Relaxed structures: AgCl

A uniaxial stress strained AgCl along [001]. Positive strain is tensile. The atoms and the rest of the lattice relaxed, so that the only stress is the imposed one.

AgCl (Fm-3m), -1.6% uniaxial strain along [001], relaxed in PBE (VASP):
{"group": "I4/mmm", "cell": {"a": 3.992, "c": 5.516}, "sites": [["Ag", "2a", 0, 0, 0], ["Cl", "2b", 0, 0, 0.5]]}

AgCl (Fm-3m), -0.8% uniaxial strain along [001], relaxed in PBE (VASP):
{"group": "I4/mmm", "cell": {"a": 3.977, "c": 5.561}, "sites": [["Ag", "2a", 0, 0, 0], ["Cl", "2b", 0, 0, 0.5]]}

AgCl (Fm-3m), +0.8% uniaxial strain along [001], relaxed in PBE (VASP):
{"group": "I4/mmm", "cell": {"a": 3.951, "c": 5.65}, "sites": [["Ag", "2a", 0, 0, 0], ["Cl", "2b", 0, 0, 0.5]]}

AgCl (Fm-3m), +1.6% uniaxial strain along [001], relaxed in PBE (VASP):
{"group": "I4/mmm", "cell": {"a": 3.939, "c": 5.695}, "sites": [["Ag", "2a", 0, 0, 0], ["Cl", "2b", 0, 0, 0.5]]}

AgCl (Fm-3m), +1.6% uniaxial strain along [001], other dimensions held, relaxed in PBE (VASP):
{"group": "I4/mmm", "cell": {"a": 3.964, "c": 5.695}, "sites": [["Ag", "2a", 0, 0, 0], ["Cl", "2b", 0, 0, 0.5]]}
